Ta2ZnAl (Amm2)

The starting structure is a calculated one from the Alexandria database (agm004373107).

Structure relaxed by r2SCAN in a DFT program. Relaxed separately: the hybrid HSE06 and PBEsol.

Computing times, on virtual CPUs of a shared Intel Xeon server
Method | k-points | One run
r2SCAN | 9×13×13 | 3.5 min on 1 CPU
PBEsol | 9×13×13 | 2.5 min on 1 CPU
r2SCAN+SOC | 9×13×13 | 3.7 min on 2 CPUs
HSEsol | 7×11×11 | 2.4 min on 4 CPUs
HSE06 | 7×11×11 | 2.4 min on 4 CPUs
One run is the wall time to compute the 4-atom cell from scratch, at fixed geometry with those k-points, plus any analysis of its bands, orbitals and charges, which differs between methods.

HSE06 tends to make a metal's bands too wide and its moments too large, so a GGA is often nearer to measurement. The density of states is a broadened average over interpolated bands, and can be 20% or more from the value at the Fermi level itself. The k-mesh alone can make changes of about 3% in the density of states, so its trend here is hardly resolved.

data_Ta2ZnAl
_symmetry_space_group_name_H-M 'Amm2'
_symmetry_Int_Tables_number 38
_cell_length_a 4.112
_cell_length_b 2.98
_cell_length_c 10.587
_cell_angle_alpha 90
_cell_angle_beta 90
_cell_angle_gamma 90
loop_
_atom_site_label
_atom_site_fract_x
_atom_site_fract_y
_atom_site_fract_z
Al1 0.5 0 0.6088
Zn1 0 0 0.7407
Ta1 0 0 0.0005
Ta2 0.5 0 0.347

Property | Method and value
Formation energy (eV/atom) | r2SCAN gives −0.162, HSE06 gives −0.171, PBEsol gives −0.117
Volume per atom (Å³) | r2SCAN gives 16.21, HSE06 gives 16.34, PBEsol gives 16.01
Bulk modulus (GPa) | HSE06 gives 167, PBEsol gives 171
Density of states at E_F (states/eV per atom) | r2SCAN gives 0.43, HSE06 gives 0.35, PBEsol gives 0.47
Shear modulus (GPa) | HSE06 gives 68, PBEsol gives 68
Debye temperature from elasticity (K) | HSE06 gives 318, PBEsol gives 318

It has no band gap in r2SCAN, and the states at the Fermi level are mainly Ta d. It has none in HSEsol or HSE06 either.

At 0 K, r2SCAN finds no imaginary vibration at the zone centre, though the machine-learned potential PET-MAD-S 1.6 finds it unstable, with imaginary vibration in a supercell of 64 atoms (down to 44i cm⁻¹).